Magnetic moments of La3CrSnO8 (Cmcm)

The starting structure is that of La3PbVO8 (Cmcm), with V replaced by Cr, and Pb replaced by Sn.

VASP relaxed the atoms and the lattice in PBE+U, with PBE PAW potentials (O, Cr_pv, Sn_d, La), a 520 eV cutoff, Gaussian smearing of 0.05 eV, U = 3.7 eV on Cr d and 4×4×3 k-points along the computed cell's own vectors. r2SCAN was run once at that geometry, with no U, from the same starting spins. Its potential for Cr has the 3p shell in the core. The spins are collinear and spin–orbit coupling is left out, so no moment has an orbital part. An atom's moment is the part within a sphere round it, so the atoms' moments needn't add up to the cell's. In a test, such moments on V to Ni lay typically 0.2 to 0.4 μB from measured ordered moments. In a test, a search of spin orders like the one below ended with antiparallel spins for three in four known antiferromagnets, and with parallel ones for seven in eight ferromagnets.

Computing times, on virtual CPUs of a shared Intel Xeon server
Method | k-points | Work | Runs | Total CPU time
PBE+U (VASP) | 4×4×3 | 1 cell of 26 atoms, relaxed | 5 | 5 h
r2SCAN (VASP) | 4×4×3 | 1 cell of 26 atoms, fixed geometry | 1 | 3.2 h
A total includes any relaxation, mostly from another method's geometry, and further runs for band edges, spin states, other properties or references, whose cells and meshes can differ.

The PBE+U formation energy is against the pure elements, each relaxed by the same method but with no U on Cr. It includes the fitted corrections of Wang et al. (2021) that the Materials Project uses: −0.687 eV for each O and −1.999 eV for each Cr. In a test on known compounds, such values lay typically 0.05 eV per atom from measured enthalpies, and over 0.18 in one case of ten. It doesn't show whether the crystal is stable against other compounds.

The crystal is orthorhombic (Cmcm). Its 26-atom cell in JSON:
{"lattice_angstrom": [[2.9273, -9.0006, 0.0], [2.9273, 9.0006, 0.0], [0.0, 0.0, 7.9282]], "species": ["O", "O", "O", "O", "O", "O", "O", "O", "O", "O", "O", "O", "O", "O", "O", "O", "Cr", "Cr", "Sn", "Sn", "La", "La", "La", "La", "La", "La"], "fractional": [[0.7314, 0.2686, 0.9349], [0.2686, 0.7314, 0.4349], [0.2686, 0.7314, 0.0651], [0.7314, 0.2686, 0.5651], [0.2408, 0.2408, 0.0], [0.7592, 0.7592, 0.5], [0.7592, 0.7592, 0.0], [0.2408, 0.2408, 0.5], [0.8672, 0.6245, 0.25], [0.1328, 0.3755, 0.75], [0.6245, 0.8672, 0.75], [0.3755, 0.1328, 0.25], [0.3884, 0.1453, 0.75], [0.6116, 0.8547, 0.25], [0.1453, 0.3884, 0.25], [0.8547, 0.6116, 0.75], [0.6849, 0.3151, 0.75], [0.3151, 0.6849, 0.25], [0.7058, 0.2942, 0.25], [0.2942, 0.7058, 0.75], [0.5051, 0.4949, 0.25], [0.4949, 0.5051, 0.75], [0.1048, 0.8952, 0.0066], [0.8952, 0.1048, 0.5066], [0.8952, 0.1048, 0.9934], [0.1048, 0.8952, 0.4934]]}

Spin moments in μB, in the same order of atoms:
PBE+U: −0.06 −0.06 −0.06 −0.06 0.00 0.00 0.00 0.00 0.00 0.00 0.00 0.00 0.01 0.01 0.01 0.01 1.06 1.06 0.00 0.00 0.00 0.00 0.00 0.00 0.00 0.00
r2SCAN: −0.05 −0.05 −0.05 −0.05 0.00 0.00 0.00 0.00 0.00 0.00 0.00 0.00 0.04 0.04 0.04 0.04 0.98 0.98 0.00 0.00 0.00 0.00 0.00 0.00 0.00 0.00

Property | Method and value
Net spin moment of the 26-atom cell | PBE+U gives 2.00 μB, r2SCAN gives 2.00 μB
Formation energy | PBE+U gives −3.059 eV/atom
Volume | PBE+U gives 16.07 Å³ per atom

In PBE+U the state given has parallel spins, and a gap at the computed k-points. Its spins started with sizes of 4 μB on Cr. The crystal was first relaxed from a start with parallel spins, and one other pattern of signs was then tried at that geometry. The first state is the one given. The other had antiparallel spins that cancel, and lay within 1 meV per atom of Cr of it, above or below. So small a difference leaves the true order open. The relaxation kept the symmetry of the atoms and their starting spins. Any distortions of under 0.02 Å were then averaged out.